Relaxed structures: Sr2HfTiO6

Biaxial strain was applied to Sr2HfTiO6 in the (100) plane. Positive strain is tensile. Indices refer to the conventional cell of the ordered crystal (P4/mmm). On the cubic axes of the simpler crystal in which Ti and Hf aren't told apart, (100) is of the type {110}. The atoms and the rest of the lattice relaxed, so that the only stress is the imposed one.

Sr2HfTiO6 (P4/mmm), -0.5% biaxial strain in the (100) plane, relaxed in PBEsol (VASP):
{"group": "Pmmm", "cell": {"a": 3.999, "b": 5.612, "c": 5.659}, "sites": [["Hf", "1h", 0.5, 0.5, 0.5], ["O", "1a", 0, 0, 0], ["O", "1g", 0, 0.5, 0.5], ["O", "4v", 0.5, 0.2434, 0.2433], ["Sr", "1c", 0, 0, 0.5], ["Sr", "1e", 0, 0.5, 0], ["Ti", "1b", 0.5, 0, 0]]}

Sr2HfTiO6 (P4/mmm), -1% biaxial strain in the (100) plane, relaxed in PBEsol (VASP):
{"group": "Pmmm", "cell": {"a": 3.979, "b": 5.584, "c": 5.679}, "sites": [["Hf", "1h", 0.5, 0.5, 0.5], ["O", "1a", 0, 0, 0], ["O", "1g", 0, 0.5, 0.5], ["O", "4v", 0.5, 0.2435, 0.2432], ["Sr", "1c", 0, 0, 0.5], ["Sr", "1e", 0, 0.5, 0], ["Ti", "1b", 0.5, 0, 0]]}

Sr2HfTiO6 (P4/mmm), -1.5% biaxial strain in the (100) plane, relaxed in PBEsol (VASP):
{"group": "Pmmm", "cell": {"a": 3.958, "b": 5.555, "c": 5.698}, "sites": [["Hf", "1h", 0.5, 0.5, 0.5], ["O", "1a", 0, 0, 0], ["O", "1g", 0, 0.5, 0.5], ["O", "4v", 0.5, 0.2436, 0.2431], ["Sr", "1c", 0, 0, 0.5], ["Sr", "1e", 0, 0.5, 0], ["Ti", "1b", 0.5, 0, 0]]}

Sr2HfTiO6 (P4/mmm), -1.5% biaxial strain in the (100) plane, other dimensions held, relaxed in PBEsol (VASP):
{"group": "Pmmm", "cell": {"a": 3.958, "b": 5.555, "c": 5.64}, "sites": [["Hf", "1h", 0.5, 0.5, 0.5], ["O", "1a", 0, 0, 0], ["O", "1g", 0, 0.5, 0.5], ["O", "4v", 0.5, 0.2435, 0.2431], ["Sr", "1c", 0, 0, 0.5], ["Sr", "1e", 0, 0.5, 0], ["Ti", "1b", 0.5, 0, 0]]}
